Relaxed structures: YZn12

In YZn12, one Zn atom in 24 (site 3 of 3) was replaced by Mg, Ga or Au. All runs used one cell of 26 atoms, in which the atoms and the lattice relaxed.

YZn12 (C2/m), relaxed in r2SCAN:
{"group": "C2/m", "cell": {"a": 10.121, "b": 8.764, "c": 5.12, "beta": 120.22}, "sites": [["Y", "2a", 0, 0, 0], ["Zn", "4e", 0.25, 0.25, 0], ["Zn", "4f", 0.25, 0.25, 0.5], ["Zn", "4g", 0, 0.355, 0], ["Zn", "4h", 0, 0.2185, 0.5], ["Zn", "4i", 0.1453, 0.5, 0.6462], ["Zn", "4i", 0.2189, 0, 0.7193]]}

YZn12 (C2/m), relaxed in PBEsol:
{"group": "C2/m", "cell": {"a": 10.063, "b": 8.714, "c": 5.092, "beta": 120.21}, "sites": [["Y", "2a", 0, 0, 0], ["Zn", "4e", 0.25, 0.25, 0], ["Zn", "4f", 0.25, 0.25, 0.5], ["Zn", "4g", 0, 0.3544, 0], ["Zn", "4h", 0, 0.2174, 0.5], ["Zn", "4i", 0.1458, 0.5, 0.6466], ["Zn", "4i", 0.2179, 0, 0.7183]]}

YZn12 (C2/m), relaxed in HSE06:
{"group": "C2/m", "cell": {"a": 10.269, "b": 8.899, "c": 5.192, "beta": 120.15}, "sites": [["Y", "2a", 0, 0, 0], ["Zn", "4e", 0.25, 0.25, 0], ["Zn", "4f", 0.25, 0.25, 0.5], ["Zn", "4g", 0, 0.3545, 0], ["Zn", "4h", 0, 0.217, 0.5], ["Zn", "4i", 0.1458, 0.5, 0.6468], ["Zn", "4i", 0.2175, 0, 0.7182]]}

YZn12 (C2/m), relaxed in HISS:
{"group": "C2/m", "cell": {"a": 10.221, "b": 8.858, "c": 5.163, "beta": 120.15}, "sites": [["Y", "2a", 0, 0, 0], ["Zn", "4e", 0.25, 0.25, 0], ["Zn", "4f", 0.25, 0.25, 0.5], ["Zn", "4g", 0, 0.3545, 0], ["Zn", "4h", 0, 0.2177, 0.5], ["Zn", "4i", 0.1457, 0.5, 0.6469], ["Zn", "4i", 0.218, 0, 0.7187]]}

Mg substituting for Zn (site 3 of 3) in YZn12 (C2/m), 1 in 24, relaxed in r2SCAN:
26
Lattice="4.3837 4.4216 -2.5788 -4.3837 4.4216 2.5788 4.3716 4.4216 7.7166" pbc="T T T"
Mg 2.463 4.422 -0.007
Zn 4.375 6.428 0.005
Zn 2.183 6.681 1.303
Zn -1.27 4.422 2.637
Zn 1.276 4.422 2.634
Zn -0.008 6.837 2.583
Zn 4.38 7.567 2.625
Zn 1.8 8.843 2.591
Zn -2.201 6.584 3.882
Zn 2.186 6.637 3.864
Zn 2.186 11.049 3.864
Zn 2.461 4.422 5.146
Zn 4.38 6.343 5.134
Zn 3.102 8.843 5.106
Zn 5.659 8.843 5.077
Zn -0.003 5.698 5.204
Y 0.005 8.843 5.192
Zn 2.198 6.639 6.426
Zn 2.198 11.047 6.426
Zn -0.004 6.922 7.713
Zn 4.367 7.558 7.653
Zn 1.925 8.843 7.687
Zn 4.367 10.128 7.653
Zn 2.191 6.698 8.995
Zn 2.191 10.988 8.995
Y 0.011 8.843 10.248

Mg substituting for Zn (site 3 of 3) in YZn12 (C2/m), 1 in 24, relaxed in PBEsol:
26
Lattice="4.3603 4.3977 -2.5657 -4.3603 4.3977 2.5657 4.3456 4.3977 7.6731" pbc="T T T"
Mg 2.461 4.398 -0.004
Zn 4.353 6.39 0.003
Zn 2.172 6.651 1.292
Zn -1.266 4.398 2.603
Zn 1.277 4.398 2.616
Zn -0.007 6.803 2.569
Zn 4.356 7.522 2.6
Zn 1.778 8.795 2.579
Zn 2.177 6.604 3.841
Zn 2.177 10.987 3.841
Zn -2.188 6.542 3.857
Zn 5.63 8.795 5.05
Zn 2.454 4.398 5.116
Zn 4.354 6.303 5.105
Zn 3.079 8.795 5.088
Zn -0.004 5.671 5.166
Y 0.006 8.795 5.165
Zn 2.183 6.602 6.391
Zn 2.183 10.989 6.391
Zn 4.341 7.512 7.623
Zn 1.898 8.795 7.644
Zn 4.341 10.079 7.623
Zn -0.006 6.89 7.671
Zn 2.172 6.658 8.946
Zn 2.172 10.932 8.946
Y 0.008 8.795 10.191

Mg substituting for Zn (site 3 of 3) in YZn12 (C2/m), 1 in 24, relaxed in HSE06:
26
Lattice="4.4525 4.4872 -2.618 -4.4525 4.4872 2.618 4.4354 4.4872 7.8258" pbc="T T T"
Mg 2.51 4.487 -0.005
Zn 4.443 6.508 0.004
Zn 2.215 6.78 1.317
Zn -0.009 6.954 2.622
Zn 1.82 8.974 2.626
Zn -1.294 4.487 2.657
Zn 1.3 4.487 2.66
Zn 4.449 7.674 2.65
Zn -2.237 6.681 3.935
Zn 2.223 6.735 3.915
Zn 2.223 11.214 3.915
Zn 2.509 4.487 5.221
Zn 4.444 6.426 5.207
Zn 3.142 8.974 5.188
Zn 5.748 8.974 5.153
Zn -0.004 5.788 5.268
Y 0.002 8.974 5.266
Zn 2.228 6.739 6.518
Zn 2.228 11.21 6.518
Zn -0.008 7.036 7.825
Zn 4.431 7.667 7.776
Zn 1.934 8.974 7.8
Zn 4.431 10.282 7.776
Zn 2.216 6.79 9.126
Zn 2.216 11.159 9.126
Y 0.005 8.974 10.399

Mg substituting for Zn (site 3 of 3) in YZn12 (C2/m), 1 in 24, relaxed in HISS:
26
Lattice="4.4334 4.468 -2.601 -4.4334 4.468 2.601 4.4193 4.468 7.7798" pbc="T T T"
Mg 2.497 4.468 -0.004
Zn 4.426 6.488 0.005
Zn 2.207 6.752 1.309
Zn -1.288 4.468 2.642
Zn -0.008 6.916 2.605
Zn 4.433 7.641 2.64
Zn 1.817 8.936 2.611
Zn 1.291 4.468 2.653
Zn -2.226 6.652 3.91
Zn 2.215 6.705 3.891
Zn 2.215 11.167 3.891
Zn 5.723 8.936 5.116
Zn 2.497 4.468 5.191
Zn -0.001 5.764 5.241
Zn 4.427 6.402 5.176
Y 0.003 8.936 5.234
Zn 3.129 8.936 5.154
Zn 2.222 6.71 6.48
Zn 2.222 11.162 6.48
Zn 4.414 7.635 7.727
Zn 4.414 10.237 7.727
Zn -0.006 7.002 7.777
Zn 1.937 8.936 7.754
Zn 2.207 6.762 9.072
Zn 2.207 11.11 9.072
Y 0.009 8.936 10.337

Ga substituting for Zn (site 3 of 3) in YZn12 (C2/m), 1 in 24, relaxed in r2SCAN:
26
Lattice="4.3726 4.3765 -2.5886 -4.3726 4.3765 2.5886 4.3583 4.3765 7.7419" pbc="T T T"
Y 4.368 4.376 -2.579
Zn -0.012 3.1 0.007
Ga 2.462 4.376 0.004
Zn -0.012 5.653 0.007
Zn 4.381 6.325 -0.004
Zn 2.181 6.595 1.293
Zn -1.269 4.376 2.562
Y 4.36 4.376 2.566
Zn 0.009 6.804 2.585
Zn 4.367 7.481 2.568
Zn 1.911 8.753 2.598
Zn 1.269 4.376 2.663
Zn -2.191 6.535 3.882
Zn 2.191 6.574 3.876
Zn 6.549 6.567 3.861
Zn 2.191 10.932 3.876
Zn 5.619 8.753 5.072
Zn 2.473 4.376 5.162
Zn -0.005 5.649 5.157
Zn 4.365 6.299 5.157
Zn 3.091 8.753 5.191
Zn 2.176 6.563 6.449
Zn -0.008 6.83 7.746
Zn 1.881 8.753 7.721
Zn 2.159 6.584 9.03
Zn 2.159 10.922 9.03

Ga substituting for Zn (site 3 of 3) in YZn12 (C2/m), 1 in 24, relaxed in PBEsol:
26
Lattice="4.3503 4.3541 -2.572 -4.3503 4.3541 2.572 4.3345 4.3541 7.6897" pbc="T T T"
Y 4.347 4.354 -2.563
Ga 2.465 4.354 0.003
Zn 4.359 6.286 -0.005
Zn 2.171 6.563 1.284
Zn -1.267 4.354 2.549
Y 4.336 4.354 2.549
Zn 1.267 4.354 2.631
Zn 0.009 6.776 2.567
Zn 4.343 7.439 2.555
Zn 1.885 8.708 2.583
Zn 2.178 6.537 3.85
Zn 6.513 6.534 3.835
Zn 2.178 10.88 3.85
Zn -2.179 6.5 3.855
Zn 2.467 4.354 5.13
Zn -0.007 5.623 5.127
Zn 4.34 6.256 5.123
Zn 5.594 8.708 5.052
Zn 3.069 8.708 5.151
Zn 2.162 6.529 6.407
Zn -0.01 6.807 7.695
Zn 4.324 7.435 7.691
Zn 1.859 8.708 7.667
Zn 4.324 9.981 7.691
Zn 2.149 6.553 8.969
Zn 2.149 10.863 8.969

Ga substituting for Zn (site 3 of 3) in YZn12 (C2/m), 1 in 24, relaxed in HSE06:
26
Lattice="4.4407 4.4439 -2.6223 -4.4407 4.4439 2.6223 4.4257 4.4439 7.842" pbc="T T T"
Y 4.436 4.444 -2.609
Zn -0.01 3.144 0.009
Ga 2.517 4.444 0.004
Zn -0.01 5.744 0.009
Zn 4.451 6.402 -0.005
Zn 2.216 6.697 1.308
Zn -1.291 4.444 2.598
Y 4.426 4.444 2.595
Zn 0.01 6.929 2.617
Zn 4.433 7.592 2.601
Zn 1.934 8.888 2.635
Zn 1.294 4.444 2.67
Zn -2.224 6.634 3.93
Zn 2.223 6.668 3.925
Zn 6.649 6.669 3.912
Zn 2.52 4.444 5.235
Zn -0.007 5.74 5.224
Zn 4.431 6.384 5.224
Zn 5.711 8.888 5.16
Zn 3.134 8.888 5.252
Zn -2.218 6.664 6.547
Zn 2.208 6.663 6.534
Zn -0.01 6.948 7.846
Zn 1.895 8.888 7.817
Zn 2.192 6.686 9.148
Zn 2.192 11.089 9.148

Ga substituting for Zn (site 3 of 3) in YZn12 (C2/m), 1 in 24, relaxed in HISS:
26
Lattice="4.4213 4.4241 -2.603 -4.4213 4.4241 2.603 4.4083 4.4241 7.7875" pbc="T T T"
Y 4.416 4.424 -2.59
Zn -0.01 3.13 0.011
Ga 2.498 4.424 0.005
Zn -0.01 5.718 0.011
Zn 4.431 6.377 -0.004
Zn 2.207 6.667 1.299
Zn -1.284 4.424 2.578
Zn 1.288 4.424 2.649
Y 4.408 4.424 2.579
Zn 0.01 6.896 2.599
Zn 4.415 7.558 2.582
Zn 1.934 8.848 2.617
Zn -2.214 6.606 3.902
Zn 2.214 6.638 3.897
Zn 6.621 6.638 3.885
Zn 5.688 8.848 5.124
Zn 2.503 4.424 5.197
Zn -0.006 5.714 5.185
Zn 4.413 6.361 5.188
Zn 3.123 8.848 5.216
Zn -2.207 6.635 6.5
Zn 2.199 6.634 6.488
Zn -0.008 6.912 7.791
Zn 1.894 8.848 7.766
Zn 2.184 6.654 9.084
Zn 2.184 11.043 9.084

Au substituting for Zn (site 3 of 3) in YZn12 (C2/m), 1 in 24, relaxed in r2SCAN:
26
Lattice="4.3944 4.4109 -2.5627 -4.3944 4.4109 2.5627 4.3842 4.4109 7.6712" pbc="T T T"
Au 2.524 4.411 0.01
Zn 4.393 6.381 0
Zn 6.583 6.618 1.277
Zn 2.176 6.669 1.28
Zn -1.285 4.411 2.543
Zn 1.269 4.411 2.581
Y 4.39 4.411 2.557
Zn -0.002 6.852 2.563
Zn 4.392 7.542 2.573
Zn 1.934 8.822 2.576
Zn -2.218 6.564 3.843
Zn 2.189 6.615 3.84
Zn 6.586 6.623 3.83
Zn 2.47 4.411 5.11
Zn -0.002 5.691 5.136
Zn 4.384 6.333 5.109
Zn 3.107 8.822 5.125
Zn 5.657 8.822 5.092
Zn 2.192 6.61 6.393
Y 4.38 4.411 7.669
Zn -0.011 6.9 7.672
Zn 4.383 7.53 7.651
Zn 1.922 8.822 7.653
Zn 4.383 10.114 7.651
Zn 2.176 6.659 8.945
Zn 2.176 10.985 8.945

Au substituting for Zn (site 3 of 3) in YZn12 (C2/m), 1 in 24, relaxed in PBEsol:
26
Lattice="4.3691 4.3868 -2.5491 -4.3691 4.3868 2.5491 4.3577 4.3868 7.6285" pbc="T T T"
Au 2.508 4.387 0.008
Zn 4.367 6.334 0
Zn 2.164 6.634 1.273
Zn 6.544 6.583 1.269
Zn -1.281 4.387 2.534
Y 4.364 4.387 2.542
Zn -0.002 6.826 2.549
Zn 1.268 4.387 2.558
Zn 4.366 7.496 2.557
Zn 1.909 8.774 2.564
Zn -2.205 6.526 3.823
Zn 2.175 6.577 3.819
Zn 6.55 6.587 3.808
Zn 2.464 4.387 5.082
Zn -0.003 5.664 5.106
Zn 4.358 6.289 5.079
Zn 3.085 8.774 5.093
Zn 5.63 8.774 5.068
Y 8.722 8.774 5.078
Zn 2.18 6.574 6.357
Zn -0.011 6.871 7.628
Zn 4.358 7.484 7.612
Zn 1.901 8.774 7.608
Zn 4.358 10.063 7.612
Zn 2.163 6.626 8.895
Zn 2.163 10.921 8.895

Au substituting for Zn (site 3 of 3) in YZn12 (C2/m), 1 in 24, relaxed in HSE06:
26
Lattice="4.4584 4.4729 -2.5986 -4.4584 4.4729 2.5986 4.4461 4.4729 7.7754" pbc="T T T"
Y 4.453 4.473 -2.595
Au 2.56 4.473 0.009
Zn 4.455 6.435 -0.002
Zn 2.21 6.75 1.295
Zn 6.677 6.713 1.292
Zn -1.311 4.473 2.581
Zn 1.292 4.473 2.585
Y 4.451 4.473 2.586
Zn -0.003 6.983 2.597
Zn 4.455 7.642 2.6
Zn 1.954 8.946 2.604
Zn -2.249 6.669 3.894
Zn 2.218 6.705 3.891
Zn 6.68 6.715 3.883
Zn 2.512 4.473 5.181
Zn -0.003 5.777 5.199
Zn 4.446 6.407 5.18
Zn 3.145 8.946 5.191
Zn 5.747 8.946 5.188
Zn 2.222 6.704 6.481
Zn -0.013 7.012 7.779
Zn 4.451 7.631 7.762
Zn 1.935 8.946 7.765
Zn 4.451 10.261 7.762
Zn 2.211 6.741 9.068
Zn 2.211 11.15 9.068

Au substituting for Zn (site 3 of 3) in YZn12 (C2/m), 1 in 24, relaxed in HISS:
26
Lattice="4.4383 4.4544 -2.5832 -4.4383 4.4544 2.5832 4.427 4.4544 7.7309" pbc="T T T"
Y 4.433 4.454 -2.581
Au 2.542 4.454 0.007
Zn 4.434 6.414 -0.001
Zn 2.201 6.722 1.289
Zn -1.306 4.454 2.569
Zn 1.284 4.454 2.574
Y 4.431 4.454 2.573
Zn -0.004 6.949 2.582
Zn 4.436 7.611 2.587
Zn 1.949 8.909 2.589
Zn 2.209 2.231 3.868
Zn -2.238 6.641 3.872
Zn 2.209 6.677 3.868
Zn 6.652 6.685 3.86
Zn 2.497 4.454 5.153
Zn -0.002 5.752 5.171
Zn 4.427 6.384 5.151
Zn 3.132 8.909 5.16
Zn 5.722 8.909 5.154
Zn 2.213 6.678 6.443
Zn -0.011 6.979 7.734
Zn 4.432 7.6 7.716
Zn 1.931 8.909 7.722
Zn 4.432 10.218 7.716
Zn 2.203 6.716 9.016
Zn 2.203 11.102 9.016
